Relaxed structures: ZrTi7N4

Films of ZrTi7N4 with (010) faces were cut to different thicknesses. Each has the bulk's composition, and bare surfaces. Indices refer to the conventional cell of the ordered crystal (Amm2). On the tetragonal axes of the simpler crystal in which Ti and Zr aren't told apart, (010) is of the type {110}. The in-plane lattice was held at the bulk's, and all atoms relaxed.

The (010) surface of ZrTi7N4 (Amm2), 3.5 Å film, relaxed in PBE:
12
Lattice="7.181 0 0 0 6.1436 0 0 0 15.8311" pbc="T T F"
Ti 7.149 1.549 6.624
Ti 7.149 4.595 6.624
Zr 2.178 0 7.916
Ti 5.011 0 7.916
N 7.113 0 7.916
N 3.659 1.577 7.916
N 0.011 3.072 7.916
Ti 2.216 3.072 7.916
Ti 5.007 3.072 7.916
N 3.659 4.566 7.916
Ti 7.149 1.549 9.207
Ti 7.149 4.595 9.207

The (010) surface of ZrTi7N4 (Amm2), 7.0 Å film, relaxed in PBE:
24
Lattice="7.181 0 0 0 6.1436 0 0 0 19.3376" pbc="T T F"
Ti 7.128 1.555 6.647
Ti 7.128 4.588 6.647
Zr 2.155 0 7.823
N 7.103 0 7.923
N 3.656 1.578 7.864
N 0.015 3.072 7.925
Ti 2.189 3.072 7.929
Ti 5.025 3.072 7.946
N 3.656 4.566 7.864
Ti 5.026 0 7.99
Ti 0.002 1.551 9.327
Ti 0.002 4.592 9.327
Ti 3.593 1.551 10.01
Ti 3.593 4.592 10.01
Ti 1.436 0 11.347
N 3.513 0 11.414
Ti 1.435 3.072 11.391
N 3.605 3.072 11.413
Ti 5.779 3.072 11.409
Zr 5.746 0 11.514
N 0.065 1.578 11.473
N 0.065 4.566 11.473
Ti 3.538 1.555 12.691
Ti 3.538 4.588 12.691

The (010) surface of ZrTi7N4 (Amm2), 10.5 Å film, relaxed in PBE:
36
Lattice="7.181 0 0 0 6.1436 0 0 0 22.844" pbc="T T F"
Ti 7.119 1.551 6.643
Ti 7.119 4.593 6.643
Zr 2.164 0 7.781
N 7.12 0 7.935
N 3.669 1.576 7.862
N 0.021 3.072 7.927
Ti 2.196 3.072 7.911
N 3.669 4.568 7.862
Ti 5.033 0 8.013
Ti 5.031 3.072 7.987
Ti 0.045 1.552 9.333
Ti 0.045 4.592 9.333
Ti 3.539 1.557 10.019
Ti 3.539 4.586 10.019
Ti 1.446 0 11.422
N 3.48 0 11.422
Zr 5.679 0 11.422
N 0.041 1.58 11.422
Ti 1.469 3.072 11.422
N 3.585 3.072 11.422
Ti 5.723 3.072 11.422
N 0.041 4.564 11.422
Ti 3.539 1.557 12.825
Ti 3.539 4.586 12.825
Ti 0.045 1.552 13.511
Ti 0.045 4.592 13.511
Ti 5.033 0 14.831
N 7.12 0 14.909
N 0.021 3.072 14.917
Ti 2.196 3.072 14.933
Ti 5.031 3.072 14.857
N 3.669 1.576 14.982
N 3.669 4.568 14.982
Zr 2.164 0 15.063
Ti 7.119 1.551 16.201
Ti 7.119 4.593 16.201
